Relaxed structures: ScCoC2

Films of ScCoC2 with (100) faces were cut to different thicknesses. Each has the bulk's composition, and bare surfaces. The in-plane lattice was held at the bulk's, and all atoms relaxed.

The (100) surface of ScCoC2 (P4/nmm), 5.0 Å film, relaxed in r2SCAN:
12
Lattice="3.3388 0 0 0 7.1731 0 0 0 16.3262" pbc="T T F"
Co 1.669 0.049 6.527
C 0 2.465 6.451
C 0 1.141 6.613
Sc 0 4.681 6.61
Sc 1.669 2.415 8.163
C 1.669 4.636 8.163
C 1.669 6.104 8.163
Co 0 7.128 8.163
C 0 1.141 9.713
Sc 0 4.681 9.716
Co 1.669 0.049 9.8
C 0 2.465 9.875

The (100) surface of ScCoC2 (P4/nmm), 5.0 Å film, relaxed in PBEsol:
12
Lattice="3.3262 0 0 0 7.104 0 0 0 16.3262" pbc="T T F"
Co 1.663 0.066 6.522
C 0 2.449 6.463
C 0 1.113 6.599
Sc 0 4.643 6.627
Sc 1.663 2.382 8.163
C 1.663 4.584 8.163
C 1.663 6.048 8.163
Co 0 7.048 8.163
C 0 1.113 9.727
Sc 0 4.643 9.699
Co 1.663 0.066 9.805
C 0 2.449 9.863

The (100) surface of ScCoC2 (P4/nmm), 8.3 Å film, relaxed in r2SCAN:
20
Lattice="3.3388 0 0 0 7.1731 0 0 0 19.6525" pbc="T T F"
Co 1.669 0.116 6.527
C 0 2.483 6.454
Sc 0 4.694 6.617
C 0 1.165 6.659
C 1.669 4.65 8.1
C 1.669 6.098 8.088
Sc 1.669 2.44 8.168
Co 0 7.137 8.17
C 0 1.045 9.826
C 0 2.457 9.826
Sc 0 4.659 9.826
Co 1.669 7.095 9.826
Sc 1.669 2.44 11.485
Co 0 7.137 11.483
C 1.669 4.65 11.552
C 1.669 6.098 11.565
C 0 1.165 12.993
Sc 0 4.694 13.036
Co 1.669 0.116 13.126
C 0 2.483 13.199

The (100) surface of ScCoC2 (P4/nmm), 8.3 Å film, relaxed in PBEsol:
20
Lattice="3.3262 0 0 0 7.104 0 0 0 19.6525" pbc="T T F"
Co 1.663 0.13 6.525
C 0 2.473 6.471
C 0 1.143 6.644
Sc 0 4.665 6.644
C 1.663 4.596 8.118
C 1.663 6.041 8.09
Sc 1.663 2.408 8.176
Co 0 7.061 8.168
C 0 1.018 9.826
C 0 2.43 9.826
Sc 0 4.616 9.826
Co 1.663 7.022 9.826
Sc 1.663 2.408 11.476
C 1.663 4.596 11.535
Co 0 7.061 11.484
C 1.663 6.041 11.563
C 0 1.143 13.008
Sc 0 4.665 13.008
Co 1.663 0.13 13.128
C 0 2.473 13.182

The (100) surface of ScCoC2 (P4/nmm), 11.6 Å film, relaxed in r2SCAN:
28
Lattice="3.3388 0 0 0 7.1731 0 0 0 22.9787" pbc="T T F"
Co 1.669 0.151 6.516
C 0 2.501 6.453
Sc 0 4.717 6.619
C 0 1.181 6.654
C 1.669 4.674 8.093
C 1.669 6.123 8.069
Sc 1.669 2.462 8.166
Co 0 7.149 8.164
C 0 1.041 9.837
C 0 2.454 9.821
Sc 0 4.657 9.849
Co 1.669 7.117 9.817
Sc 1.669 2.429 11.489
C 1.669 4.629 11.489
C 1.669 6.047 11.489
Co 0 7.124 11.489
C 0 1.041 13.142
Sc 0 4.657 13.13
C 0 2.454 13.157
Co 1.669 7.117 13.161
Sc 1.669 2.462 14.813
Co 0 7.149 14.815
C 1.669 4.674 14.886
C 1.669 6.123 14.909
C 0 1.181 16.325
Sc 0 4.717 16.359
Co 1.669 0.151 16.463
C 0 2.501 16.526

The (100) surface of ScCoC2 (P4/nmm), 11.6 Å film, relaxed in PBEsol:
28
Lattice="3.3262 0 0 0 7.104 0 0 0 22.9787" pbc="T T F"
Co 1.663 0.163 6.52
C 0 2.495 6.476
C 0 1.164 6.649
Sc 0 4.689 6.655
C 1.663 4.621 8.12
C 1.663 6.067 8.075
Sc 1.663 2.431 8.182
Co 0 7.078 8.166
C 0 1.018 9.837
C 0 2.431 9.829
Co 1.663 7.044 9.818
Sc 0 4.615 9.858
Sc 1.663 2.395 11.489
C 1.663 4.572 11.489
C 1.663 5.989 11.489
Co 0 7.051 11.489
C 0 1.018 13.141
C 0 2.431 13.15
Sc 0 4.615 13.12
Co 1.663 7.044 13.161
Sc 1.663 2.431 14.797
Co 0 7.078 14.813
C 1.663 4.621 14.859
C 1.663 6.067 14.903
C 0 1.164 16.33
Sc 0 4.689 16.324
Co 1.663 0.163 16.459
C 0 2.495 16.502

The (100) surface of ScCoC2 (P4/nmm), 15.0 Å film, relaxed in r2SCAN:
36
Lattice="3.3388 0 0 0 7.1731 0 0 0 26.305" pbc="T T F"
C 0 2.516 6.445
Co 1.669 0.163 6.509
C 0 1.197 6.649
Sc 0 4.733 6.616
C 1.669 4.686 8.088
C 1.669 6.135 8.064
Sc 1.669 2.474 8.161
Co 0 7.163 8.155
C 0 1.052 9.832
C 0 2.465 9.817
Sc 0 4.67 9.848
Co 1.669 7.131 9.808
Sc 1.669 2.44 11.485
C 1.669 4.642 11.483
C 1.669 6.058 11.474
Co 0 7.131 11.485
C 0 1.03 13.152
C 0 2.443 13.152
Sc 0 4.645 13.152
Co 1.669 7.125 13.152
Sc 1.669 2.44 14.82
C 1.669 4.642 14.822
C 1.669 6.058 14.831
Co 0 7.131 14.82
C 0 1.052 16.473
C 0 2.465 16.488
Sc 0 4.67 16.457
Co 1.669 7.131 16.497
Sc 1.669 2.474 18.144
C 1.669 4.686 18.217
C 1.669 6.135 18.241
Co 0 7.163 18.15
C 0 1.197 19.656
Sc 0 4.733 19.689
Co 1.669 0.163 19.796
C 0 2.516 19.86

The (100) surface of ScCoC2 (P4/nmm), 15.0 Å film, relaxed in PBEsol:
36
Lattice="3.3262 0 0 0 7.104 0 0 0 26.305" pbc="T T F"
Co 1.663 0.179 6.518
C 0 2.513 6.475
C 0 1.183 6.65
Sc 0 4.707 6.659
C 1.663 4.637 8.123
C 1.663 6.082 8.076
Sc 1.663 2.444 8.183
Co 0 7.094 8.162
C 0 1.03 9.84
C 0 2.443 9.831
Co 1.663 7.058 9.814
Sc 0 4.629 9.867
Sc 1.663 2.403 11.493
C 1.663 4.583 11.493
C 1.663 5.999 11.479
Co 0 7.056 11.488
C 0 1.007 13.152
C 0 2.42 13.152
Sc 0 4.602 13.152
Co 1.663 7.051 13.152
Sc 1.663 2.403 14.812
C 1.663 4.583 14.812
C 1.663 5.999 14.826
Co 0 7.056 14.817
Sc 0 4.629 16.438
C 0 1.03 16.465
C 0 2.443 16.474
Co 1.663 7.058 16.491
Sc 1.663 2.444 18.121
Co 0 7.094 18.143
C 1.663 4.637 18.182
C 1.663 6.082 18.229
Sc 0 4.707 19.646
C 0 1.183 19.655
Co 1.663 0.179 19.787
C 0 2.513 19.83
